Computed properties of Zr2TiSnS8 (C2/c)

This crystal was derived from Zr2TiSnS8 (C2/m; itself made from SnS2 by substitution) by rearranging the Zr and Sn atoms into a pattern of space group C2/c.

Method
We optimised the atoms and lattice with plane-wave PBE in VASP, keeping the symmetry. We then ran the hybrid HSE06 (VASP) on the result. For comparison we relaxed it with the machine-learned potential PET-OMat-S+D3(BJ).

Computing times, on virtual CPUs of a shared server
Method | k-points | One run
PBE (VASP) | 4×4×2 | 3.4 min on 8 CPUs
r2SCAN+rVV10 (VASP) | 4×4×2 | 9.1 min on 8 CPUs
HSE06 (VASP) | 2×2×1 | 6.7 min on 8 CPUs
PET-OMat-S+D3(BJ) | n/a | under 1 s on 1 CPU
One run is the wall time to compute the 24-atom cell from scratch, at fixed geometry with those k-points, plus any analysis of its bands, orbitals and charges, which differs between methods.

The formation energy's elemental references include the S8 molecule.

Structure
data_Zr2TiSnS8
_symmetry_space_group_name_H-M 'C2/c'
_symmetry_Int_Tables_number 15
_cell_length_a 12.81
_cell_length_b 7.474
_cell_length_c 12.408
_cell_angle_alpha 90
_cell_angle_beta 109.93
_cell_angle_gamma 90
loop_
_atom_site_label
_atom_site_fract_x
_atom_site_fract_y
_atom_site_fract_z
S1 0.1175 0.2487 0.6303
S2 0.3823 0.0186 0.1309
S3 0.3793 0.4892 0.1289
S4 0.1254 0.2449 0.1245
Ti1 0 0.2364 0.75
Zr1 0.25 0.25 0
Zr2 0 0 0
Sn1 0 0.5 0

Stability
At 0 K, PET-OMat-S+D3(BJ) finds no imaginary vibration at the zone centre. In PBE another ordering, of space group C2/m, lies 17 meV/atom lower.

Properties
Band gap (eV): PBE gives 0.04, HSE06 gives 0.81
Formation energy (eV/atom): PBE gives −1.129, PET-OMat-S+D3(BJ) gives −1.259
Volume per atom (Å³): PBE gives 23.27, PET-OMat-S+D3(BJ) gives 21.86
Bulk modulus (GPa): PET-OMat-S+D3(BJ) gives 46

The PBE gap is so narrow that the bands may be crossed or inverted. The tight-binding model GFN1-xTB has no result, as it failed a test of convergence.